Monoclinic As4Se3SBr4 from first principles

As4Se3SBr4 was derived from AsSBr (P21/m) by replacing 75% of the S by Se in an ordered pattern.

HSE06+D3: hybrid DFT (VASP), gave the structure
r2SCAN+D3(BJ): meta-GGA DFT (our DFT code), relaxed for itself
PET-OMat-S+D3(BJ): machine-learned potential, relaxed for itself

Computing times, on virtual CPUs of a shared AMD EPYC server
Method | k-points | One run
HSE06+D3 (VASP) | 3×3×3 | not given
r2SCAN+D3(BJ) (our DFT code) | 5×5×5 | 2.7 min on 1 CPU
DD-r2SCANH (VASP) | 3×3×3 | not given
PET-OMat-S+D3(BJ) | n/a | under 1 s on 1 CPU
One run is the wall time to compute the 12-atom cell from scratch, at fixed geometry with those k-points, plus any analysis of its bands, orbitals and charges, which differs between methods. One run of DD-r2SCANH (VASP) leaves out the run for its permittivity. Semilocal runs correct the energies, forces and stresses of HSE06+D3 (VASP) for a coarse k-mesh, and a single run's time leaves them out.

The formation energy's elemental references include the Br2 molecule and the S8 molecule. HSE06+D3 (VASP): In tests on layered crystals, this functional mostly had a layer's own lattice within 1%, but put the layers 2 to 3% too far apart.

The crystal is monoclinic (Cm). Its primitive cell in POSCAR format:
As4Se3SBr4
1.0
-0.1312 3.8085 6.3922
-0.1312 -3.8085 6.3922
6.8123 -3.8085 0.07
S Se As Br
1 3 4 4
Direct
0.9953 0.3119 0.9334
0.4678 0.7971 0.9207
0.5246 0.2081 0.0713
0.0294 0.7034 0.0713
0.7189 0.733 0.2359
0.2379 0.2873 0.2007
0.7714 0.7365 0.785
0.2715 0.2364 0.785
0.0525 0.7062 0.5963
0.5803 0.1908 0.6396
0.4421 0.7777 0.3804
0.9082 0.3117 0.3804

Property | HSE06+D3 | r2SCAN+D3(BJ) | PET-OMat-S+D3(BJ)
Band gap (eV) | 1.76 | 1.26 | n/a
Formation energy (eV/atom) | n/a | −0.387 | −0.418
Volume per atom (Å³) | 27.65 | 26.37 | 26.07
Bulk modulus (GPa) | n/a | n/a | 22
Harmonic-mean electron mass (m_e) | n/a | 0.469 | n/a

In HSE06+D3 the gap is nearly direct in this ordered cell. rVV10 in our DFT code disagrees on the harmonic-mean electron mass, giving 0.232 m_e. BEEF-vdW in the program VASP disagrees on the volume per atom, giving 29.62 Å³.

At 0 K, PET-OMat-S+D3(BJ) finds no imaginary vibration at the zone centre.